Relaxed structures: Ag2TaNbO6

Biaxial strain was applied to Ag2TaNbO6 in the (11-20) plane. Positive strain is tensile. The atoms and the rest of the lattice relaxed, so that the only stress is the imposed one.

Ag2TaNbO6 (R3), relaxed in r2SCAN:
{"group": "R3", "cell": {"a": 5.528, "c": 13.811}, "sites": [["Ag", "3a", 0, 0, 0.2506], ["Ag", "3a", 0, 0, 0.751], ["Nb", "3a", 0, 0, 0.0049], ["O", "9b", 0.1062, 0.7718, 0.5775], ["O", "9b", 0.1075, 0.3349, 0.0776], ["Ta", "3a", 0, 0, 0.5046]]}

Ag2TaNbO6 (R3), +0.8% biaxial strain in the (11-20) plane, relaxed in r2SCAN:
10
Lattice="4.0335 -2.8033 2.7422 0.1336 -5.6453 0.0003 4.0331 -2.8031 -2.7413" pbc="T T T"
O 3.772 -4.31 -1.517
O 3.834 -7.133 -1.22
O 6.029 -5.561 -0.338
Ag 6.167 -8.453 0.013
Ta 4.159 -5.666 -0.007
Ag 2.063 -2.821 -0.012
Nb 0.063 -0.044 0.007
O 2.067 -5.579 0.332
O 4.242 -3.992 1.206
O 4.312 -6.809 1.538

Ag2TaNbO6 (R3), +0.8% biaxial strain in the (11-20) plane, relaxed in PBEsol:
10
Lattice="4.025 -2.8166 2.7145 0.1602 -5.6325 0.0011 4.0245 -2.8155 -2.7126" pbc="T T T"
O 3.739 -4.354 -1.527
O 3.816 -7.171 -1.183
O 6.035 -5.584 -0.385
Ag 6.157 -8.448 0.019
Nb 0.222 -5.665 0.013
Ta 4.163 -5.662 -0.008
Ag 2.049 -2.809 -0.015
O 2.092 -5.585 0.382
O 4.277 -3.984 1.166
O 4.36 -6.797 1.553

Ag2TaNbO6 (R3), +1.6% biaxial strain in the (11-20) plane, relaxed in r2SCAN:
10
Lattice="4.0657 -2.8254 2.722 0.1347 -5.6901 0 4.065 -2.8255 -2.7211" pbc="T T T"
O 3.793 -4.332 -1.495
O 3.855 -7.177 -1.22
O 6.066 -5.611 -0.34
Ag 6.225 -8.524 0.025
Nb 0.214 -5.728 0.012
Ta 4.207 -5.706 -0.013
Ag 2.088 -2.847 -0.024
O 2.073 -5.629 0.334
O 4.272 -4.032 1.205
O 4.341 -6.871 1.521

Ag2TaNbO6 (R3), +1.6% biaxial strain in the (11-20) plane, relaxed in PBEsol:
10
Lattice="4.0569 -2.837 2.69 0.1614 -5.6772 -0.0029 4.0565 -2.8398 -2.6921" pbc="T T T"
O 3.759 -4.381 -1.51
O 3.838 -7.221 -1.182
O 6.074 -5.637 -0.389
Ag 6.212 -8.518 0.028
Nb 0.243 -5.695 0.011
Ta 4.213 -5.695 -0.024
Ag 2.069 -2.835 -0.033
O 2.101 -5.636 0.381
O 4.307 -4.025 1.163
O 4.387 -6.86 1.53

Ag2TaNbO6 (R3), +2.4% biaxial strain in the (11-20) plane, relaxed in r2SCAN:
10
Lattice="4.0977 -2.8471 2.7024 0.1358 -5.7349 -0.0012 4.097 -2.8483 -2.7025" pbc="T T T"
O 3.813 -4.352 -1.473
O 3.877 -7.219 -1.224
O 6.102 -5.66 -0.346
Ag 6.285 -8.596 0.034
Nb 0.229 -5.768 0.014
Ta 4.252 -5.747 -0.02
Ag 2.114 -2.873 -0.037
O 2.078 -5.678 0.337
O 4.303 -4.075 1.206
O 4.373 -6.935 1.501

Ag2TaNbO6 (R3), +2.4% biaxial strain in the (11-20) plane, relaxed in PBEsol:
10
Lattice="4.0891 -2.8599 2.6708 0.1627 -5.7219 -0.0016 4.0882 -2.8615 -2.6712" pbc="T T T"
O 3.781 -4.405 -1.491
O 3.861 -7.267 -1.179
O 6.111 -5.683 -0.391
Ag 6.268 -8.59 0.045
Nb 0.259 -5.735 0.019
Ta 4.259 -5.735 -0.026
Ag 2.093 -2.861 -0.048
O 2.108 -5.682 0.385
O 4.338 -4.066 1.163
O 4.418 -6.923 1.513

Ag2TaNbO6 (R3), +2.4% biaxial strain in the (11-20) plane, other dimensions held, relaxed in r2SCAN:
10
Lattice="4.0973 -2.8477 2.7639 0.1358 -5.7349 0 4.0973 -2.8477 -2.7639" pbc="T T T"
O 3.841 -4.329 -1.504
O 3.9 -7.197 -1.253
O 6.099 -5.64 -0.321
Ag 6.297 -8.623 0.017
Ta 4.24 -5.774 -0.01
Ag 2.122 -2.893 -0.017
Nb 0.081 -0.064 0.009
O 2.075 -5.66 0.311
O 4.282 -4.064 1.247
O 4.355 -6.922 1.521

Ag2TaNbO6 (R3), +2.4% biaxial strain in the (11-20) plane, other dimensions held, relaxed in PBEsol:
10
Lattice="4.0886 -2.8607 2.739 0.1627 -5.7219 0 4.0886 -2.8607 -2.739" pbc="T T T"
O 3.806 -4.377 -1.52
O 3.881 -7.24 -1.215
O 6.104 -5.662 -0.373
Ag 6.288 -8.617 0.023
Ta 4.243 -5.772 -0.011
Ag 2.107 -2.879 -0.023
Nb 0.078 -0.054 0.011
O 2.1 -5.663 0.364
O 4.32 -4.053 1.205
O 4.406 -6.908 1.539
